Relaxed structures: Pb2STe

Films of Pb2STe with (11-20) faces were cut to different thicknesses. Each has the bulk's composition, and bare surfaces. Indices refer to the conventional cell of the ordered crystal (R3m). The in-plane lattice was held at the bulk's, and all atoms relaxed.

Pb2STe (R3m), relaxed in HSE06 (our DFT code):
{"group": "R3m", "cell": {"a": 4.306, "c": 24.024}, "sites": [["Pb", "3a", 0, 0, 0.0009], ["Pb", "3a", 0, 0, 0.1576], ["S", "3a", 0, 0, 0.3904], ["Te", "3a", 0, 0, 0.5651]]}

Pb2STe (R3m), relaxed in PBEsol (our DFT code):
{"group": "R3m", "cell": {"a": 4.259, "c": 23.116}, "sites": [["Pb", "3a", 0, 0, 0.1538], ["Pb", "3a", 0, 0, 0.9984], ["S", "3a", 0, 0, 0.3943], ["Te", "3a", 0, 0, 0.5676]]}

Pb2STe (R3m), relaxed in LDA (CP2K):
{"group": "R3m", "cell": {"a": 4.195, "c": 23.099}, "sites": [["Pb", "3a", 0, 0, 0.1557], ["Pb", "3a", 0, 0, 0.9994], ["S", "3a", 0, 0, 0.3921], ["Te", "3a", 0, 0, 0.5668]]}

The (11-20) surface of Pb2STe (R3m), 6.4 Å film, relaxed in HSE06 (our DFT code):
12
Lattice="8.3887 0.0676 0 -2.2669 7.1041 0 0 0 17.2585" pbc="T T F"
Pb 3.844 2.207 6.334
Te 0.324 6.679 6.413
S 6.186 1.108 6.726
Pb -0.977 3.406 6.718
Te 1.505 3.127 8.629
S 5.771 4.402 8.629
Pb 2.459 6.233 8.629
Pb -1.863 7.07 8.629
S 6.186 1.108 10.532
Pb -0.977 3.406 10.541
Te 0.324 6.679 10.846
Pb 3.844 2.207 10.924

The (11-20) surface of Pb2STe (R3m), 6.4 Å film, relaxed in PBEsol (our DFT code):
12
Lattice="8.0879 0 0 -2.2423 7.0269 0 0 0 17.2585" pbc="T T F"
Te 0.226 6.614 6.427
Pb 3.791 2.189 6.46
S 6.124 0.952 6.73
Pb -0.99 3.449 6.737
Pb 0.211 0.013 8.629
Te 1.399 3.034 8.629
S 5.281 4.173 8.629
Pb 2.341 6.128 8.629
S 6.124 0.952 10.529
Pb -0.99 3.449 10.522
Pb 3.791 2.189 10.799
Te 0.226 6.614 10.832

The (11-20) surface of Pb2STe (R3m), 6.4 Å film, relaxed in r2SCAN (our DFT code):
12
Lattice="8.3902 0.0643 0 -2.2702 7.1146 0 0 0 17.2585" pbc="T T F"
Pb 3.917 2.218 6.381
Te 0.311 6.731 6.412
S 6.26 1.072 6.724
Pb -0.992 3.431 6.703
Te 1.449 3.12 8.629
S 5.705 4.372 8.629
Pb 2.417 6.199 8.629
Pb -1.951 7.092 8.629
S 6.26 1.072 10.535
Pb -0.992 3.431 10.555
Te 0.311 6.731 10.847
Pb 3.917 2.218 10.878

The (11-20) surface of Pb2STe (R3m), 6.4 Å film, relaxed in LDA (CP2K):
12
Lattice="8.0711 0.0334 0 -2.2085 6.9213 0 0 0 17.2585" pbc="T T F"
Pb 3.797 2.172 6.518
Te 0.275 6.535 6.46
S 6.11 0.98 6.761
Pb -0.991 3.375 6.759
Pb 0.241 0.003 8.629
Te 1.375 3.008 8.629
S 5.319 4.184 8.629
Pb 2.326 6.009 8.629
S 6.11 0.98 10.497
Pb -0.991 3.375 10.499
Pb 3.797 2.172 10.74
Te 0.275 6.535 10.799

The (11-20) surface of Pb2STe (R3m), 8.5 Å film, relaxed in HSE06 (our DFT code):
16
Lattice="8.3887 0.0676 0 -2.2669 7.1041 0 0 0 19.3878" pbc="T T F"
Te 0.357 6.661 6.277
Pb 3.872 2.201 6.387
Pb -0.995 3.483 6.765
S 6.272 1.075 6.933
Pb 2.364 6.111 8.405
Te 1.575 3.088 8.524
S 5.717 4.415 8.586
Pb -2.167 7.09 8.553
S 6.85 0.863 10.801
Pb -1.034 3.538 10.834
Te 0.442 6.64 10.864
Pb 3.498 2.559 10.983
S 5.138 4.627 12.455
Pb -2.129 7.035 12.623
Pb 2.738 5.753 13.001
Te 1.491 3.109 13.111

The (11-20) surface of Pb2STe (R3m), 8.5 Å film, relaxed in PBEsol (our DFT code):
16
Lattice="8.0879 0 0 -2.2423 7.0269 0 0 0 19.3878" pbc="T T F"
Te 0.224 6.59 6.382
Pb 3.77 2.26 6.524
Pb -0.965 3.492 6.749
S 6.11 0.923 6.876
Pb 2.354 6.037 8.428
S 5.285 4.223 8.517
Te 1.451 3.019 8.566
Pb -2.114 6.988 8.56
Pb -0.992 3.474 10.827
Te 0.33 6.532 10.821
S 6.407 0.709 10.87
Pb 3.475 2.524 10.96
S 4.988 4.437 12.512
Pb -2.086 7.005 12.639
Pb 2.649 5.773 12.864
Te 1.345 3.077 13.006

The (11-20) surface of Pb2STe (R3m), 8.5 Å film, relaxed in r2SCAN (our DFT code):
16
Lattice="8.3902 0.0643 0 -2.2702 7.1146 0 0 0 19.3878" pbc="T T F"
Te 0.349 6.683 6.292
Pb 3.882 2.222 6.404
Pb -0.998 3.484 6.747
S 6.289 1.054 6.928
Pb 2.377 6.124 8.418
Te 1.565 3.097 8.517
S 5.691 4.405 8.568
Pb -2.172 7.093 8.552
S 6.827 0.848 10.82
Pb -1.037 3.535 10.836
Te 0.43 6.654 10.87
Pb 3.512 2.567 10.97
S 5.153 4.611 12.46
Pb -2.133 7.041 12.641
Pb 2.747 5.779 12.983
Te 1.484 3.126 13.096

The (11-20) surface of Pb2STe (R3m), 8.5 Å film, relaxed in LDA (CP2K):
16
Lattice="8.0711 0.0334 0 -2.2085 6.9213 0 0 0 19.3878" pbc="T T F"
Te 0.285 6.497 6.389
Pb 3.734 2.211 6.552
Pb -0.981 3.409 6.824
S 6.083 0.967 6.937
Pb 2.327 5.949 8.44
Te 1.471 3 8.593
S 5.373 4.225 8.61
Pb -2.072 6.881 8.572
S 6.477 0.765 10.778
Pb -0.967 3.42 10.816
Te 0.367 6.46 10.795
Pb 3.431 2.489 10.948
S 4.978 4.427 12.451
Pb -2.085 6.87 12.563
Pb 2.629 5.671 12.835
Te 1.389 3.036 12.998

The (11-20) surface of Pb2STe (R3m), 10.6 Å film, relaxed in HSE06 (our DFT code):
20
Lattice="8.3887 0.0676 0 -2.2669 7.1041 0 0 0 21.517" pbc="T T F"
Pb 3.723 2.053 6.13
Te 0.215 6.541 6.188
Pb 7.247 3.513 6.801
S 6.106 1.059 6.953
Te 1.563 2.971 8.297
Pb 2.214 6.047 8.352
Pb -0.006 0.089 8.607
S 5.768 4.372 8.865
S 6.844 1.085 10.759
Pb 4.552 2.649 10.759
Pb -0.501 3.768 10.759
Te 0.38 6.893 10.759
S 5.768 4.372 12.652
Pb -0.006 0.089 12.91
Te 1.563 2.971 13.22
Pb 2.214 6.047 13.165
S 6.106 1.059 14.564
Pb 7.247 3.513 14.716
Te 0.215 6.541 15.329
Pb 3.723 2.053 15.387

The (11-20) surface of Pb2STe (R3m), 10.6 Å film, relaxed in PBEsol (our DFT code):
20
Lattice="8.0879 0 0 -2.2423 7.0269 0 0 0 21.517" pbc="T T F"
Pb 3.67 2.123 6.338
Te 0.174 6.515 6.339
S 6.046 0.939 6.85
Pb -1.044 3.46 6.838
Te 1.521 2.966 8.498
Pb 2.281 6.016 8.451
Pb 0.046 0.04 8.627
S 5.327 4.22 8.755
S 6.392 0.92 10.759
Pb 3.944 2.501 10.759
Pb -0.785 3.577 10.759
Te 0.302 6.705 10.759
S 5.327 4.22 12.762
Pb 0.046 0.04 12.89
Te 1.521 2.966 13.019
Pb 2.281 6.016 13.066
S 6.046 0.939 14.667
Pb -1.044 3.46 14.679
Pb 3.67 2.123 15.179
Te 0.174 6.515 15.178

The (11-20) surface of Pb2STe (R3m), 10.6 Å film, relaxed in r2SCAN (our DFT code):
20
Lattice="8.3902 0.0643 0 -2.2702 7.1146 0 0 0 21.517" pbc="T T F"
Pb 3.742 2.081 6.179
Te 0.237 6.567 6.21
Pb 7.256 3.522 6.796
S 6.147 1.046 6.932
Te 1.556 2.983 8.339
Pb 2.256 6.051 8.376
Pb -0.015 0.081 8.601
S 5.715 4.369 8.837
S 6.806 1.071 10.759
Pb 4.486 2.636 10.759
Pb -0.557 3.759 10.759
Te 0.391 6.882 10.759
S 5.715 4.369 12.68
Pb -0.015 0.081 12.916
Pb 2.256 6.051 13.141
Te 1.556 2.983 13.178
S 6.147 1.046 14.585
Pb 7.256 3.522 14.721
Pb 3.742 2.081 15.338
Te 0.237 6.567 15.307

The (11-20) surface of Pb2STe (R3m), 10.6 Å film, relaxed in LDA (CP2K):
20
Lattice="8.0711 0.0334 0 -2.2085 6.9213 0 0 0 21.517" pbc="T T F"
Pb 3.675 2.117 6.422
Te 0.274 6.434 6.399
S 6.062 0.994 6.943
Pb -1.058 3.413 6.916
Te 1.533 2.955 8.539
Pb 2.305 5.922 8.489
Pb 0.053 0.03 8.673
S 5.345 4.22 8.798
S 6.446 0.893 10.759
Pb 3.751 2.444 10.759
Pb -0.858 3.461 10.759
Te 0.354 6.575 10.759
S 5.345 4.22 12.719
Pb 0.053 0.03 12.844
Te 1.533 2.955 12.978
Pb 2.305 5.922 13.028
S 6.062 0.994 14.574
Pb -1.058 3.413 14.601
Pb 3.675 2.117 15.095
Te 0.274 6.434 15.118

The (11-20) surface of Pb2STe (R3m), 12.8 Å film, relaxed in HSE06 (our DFT code):
24
Lattice="8.3887 0.0676 0 -2.2669 7.1041 0 0 0 23.6463" pbc="T T F"
Pb 3.77 2.096 6.181
Te 0.317 6.554 6.155
Pb -1.102 3.537 6.863
S 6.199 1.137 6.954
Pb 2.371 6.037 8.256
Te 1.655 2.995 8.392
Pb 8.359 0.113 8.639
S 5.665 4.44 8.773
Pb 3.702 2.545 10.732
Te 0.525 6.718 10.673
S 6.79 0.864 10.862
Pb -0.97 3.561 10.851
Pb 0.163 0.009 12.795
S 5.656 4.416 12.784
Pb 2.569 6.097 12.915
Te 1.658 3.166 12.974
S 6.798 0.888 14.873
Pb 7.226 3.665 15.007
Te 0.521 6.547 15.254
Pb 3.505 2.485 15.39
S 5.066 4.689 16.692
Pb -2.235 7.089 16.783
Te 1.45 3.002 17.491
Pb 2.637 5.648 17.465

The (11-20) surface of Pb2STe (R3m), 12.8 Å film, relaxed in PBEsol (our DFT code):
24
Lattice="8.0879 0 0 -2.2423 7.0269 0 0 0 23.6463" pbc="T T F"
Te 0.123 6.53 6.32
Pb 3.656 2.145 6.39
S 6.036 0.949 6.897
Pb -1.039 3.467 6.853
Pb 2.282 5.972 8.364
Te 1.5 2.945 8.539
Pb 0.059 0 8.638
S 5.301 4.228 8.722
Te 0.384 6.611 10.717
Pb 3.777 2.501 10.813
Pb -0.925 3.591 10.835
S 6.381 0.818 10.898
S 5.26 4.331 12.748
Pb 0.197 0.077 12.811
Pb 2.656 6.015 12.833
Te 1.505 3.098 12.929
S 6.422 0.714 14.924
Pb -1.062 3.514 15.008
Te 0.379 6.459 15.107
Pb 3.403 2.458 15.282
S 4.915 4.462 16.75
Pb -2.16 6.981 16.793
Te 1.244 3.016 17.327
Pb 2.535 5.658 17.257

The (11-20) surface of Pb2STe (R3m), 12.8 Å film, relaxed in r2SCAN (our DFT code):
24
Lattice="8.3902 0.0643 0 -2.2702 7.1146 0 0 0 23.6463" pbc="T T F"
Pb 3.788 2.122 6.204
Te 0.32 6.582 6.169
Pb -1.095 3.544 6.84
S 6.223 1.121 6.95
Pb 2.387 6.054 8.282
Te 1.644 3.011 8.395
Pb 8.371 0.108 8.631
S 5.645 4.438 8.749
Pb 3.709 2.538 10.732
Te 0.506 6.716 10.687
Pb -0.992 3.553 10.844
S 6.764 0.848 10.86
S 5.629 4.405 12.787
Pb -2.127 7.111 12.803
Pb 2.574 6.096 12.915
Te 1.642 3.159 12.959
S 6.78 0.881 14.897
Pb 7.235 3.665 15.015
Te 0.508 6.568 15.251
Pb 3.522 2.497 15.364
S 5.088 4.679 16.696
Pb -2.23 7.102 16.806
Pb 2.653 5.679 17.442
Te 1.455 3.024 17.477

The (11-20) surface of Pb2STe (R3m), 12.8 Å film, relaxed in LDA (CP2K):
24
Lattice="8.0711 0.0334 0 -2.2085 6.9213 0 0 0 23.6463" pbc="T T F"
Te 0.231 6.44 6.377
Pb 3.648 2.132 6.451
S 6.04 1.018 7.005
Pb -1.053 3.433 6.957
Pb 2.31 5.896 8.419
Te 1.536 2.941 8.572
Pb 0.058 0.014 8.681
S 5.344 4.251 8.811
Te 0.416 6.503 10.726
Pb 3.642 2.44 10.814
S 6.438 0.793 10.865
Pb -0.966 3.464 10.865
Pb 0.138 0.004 12.781
S 5.333 4.254 12.781
Pb 2.538 5.901 12.832
Te 1.521 3.042 12.921
S 6.448 0.79 14.835
Pb -1.047 3.475 14.966
Te 0.431 6.402 15.074
Pb 3.414 2.435 15.227
S 4.935 4.478 16.642
Pb -2.158 6.894 16.689
Pb 2.544 5.592 17.195
Te 1.335 2.98 17.269
